Crystal record: SrNiZnGe2 (I4mm)

This crystal was derived from SrNiSnGe2 (I4mm) by replacing Sn by Zn.

How was it computed?
r2SCAN: meta-GGA DFT (our DFT code), gave the structure
HSE06: hybrid DFT (our DFT code), relaxed for itself

Computing times, on virtual CPUs of a shared AMD EPYC server
Method | k-points | One run
r2SCAN (our DFT code) | 9×9×9 | 60 s on 1 CPU
r2SCAN+rVV10 (our DFT code) | 9×9×9 | 36 s on 1 CPU
HSE06 (our DFT code) | 7×7×7 | 57 s on 4 CPUs
PBEsol+DMFT (w2dynamics) | 10×10×10 | not given
One run is the wall time to compute the 5-atom cell from scratch, at fixed geometry with those k-points, plus any analysis of its bands, orbitals and charges, which differs between methods. DMFT's k-points and times are for primitive cells, which can have fewer atoms, and one run covers its bands and all the iterations of its loop.

The properties listed below are for a state with no moment on Ni. The plasma energy is the unscreened one, from the bands' slopes on the Fermi surface, which was sampled on a fine grid of its own, and not on the k-mesh. It is not the plasmon's energy, which is shifted by transitions between bands. Among metals that have been measured, Drude fits to optical data mostly come within 10% of such values for simple and noble metals. They are up to about 40% lower for transition metals and their compounds, and lower still for strongly correlated ones. The mean over directions is a root mean square. The resistivity is only the part that phonons cause in a perfect, ordered crystal, by the Boltzmann equation with harmonic phonons and no thermal expansion. In tests, half of 74 compounds measured 1.1 to 2 times r2SCAN's value, or 1.2 to 2.1 times PBEsol's, in part from their defects. A quarter measured more, carbides often several times as much, and a few about a third less than was computed. The mean over directions is the inverse of the mean conductivity, and is near a polycrystal's value. HSE06 tends to make a metal's bands too wide and its moments too large, so a GGA is often nearer to measurement.

Where are the atoms?
The crystal is tetragonal (I4mm). Its primitive cell in extended XYZ format, in Å:
5
Lattice="0 -4.3336 0 -4.3336 0 0 2.1668 -2.1668 -5.0476" pbc="T T T"
Ni -2.167 -2.167 -1.511
Ge -2.167 -4.334 -2.481
Ge 0 -2.167 -2.481
Sr -2.167 -2.167 -5.032
Zn 0 -4.334 -4.101

What does the calculation predict?
Property | r2SCAN | HSE06
Formation energy (eV/atom) | −0.387 | −0.372
Volume per atom (Å³) | 18.96 | 19.16
Resistivity from phonons at 300 K (mean over directions), in μΩ cm | 24.8 | n/a
Drude plasma energy (mean over directions), in eV | 5.08 | n/a

It has no band gap in r2SCAN, and the states at the Fermi level are mainly Ge p and Ni d. It has none in HSE06 either. Local-orbital BLYP in the program SIESTA disagrees on the volume per atom, giving 20.95 Å³. Dynamical mean-field theory (PBEsol+DMFT in w2dynamics; U = 8.5 eV and J = 0.93 eV on Ni d) describes the paramagnet at 600 K. Such results depend on U and J. The paramagnet is a Fermi liquid. It has a mass enhancement of 1.1 and no large unscreened d moment.

What is known of its stability?
At 0 K, r2SCAN finds no imaginary vibration in a supercell of 135 atoms.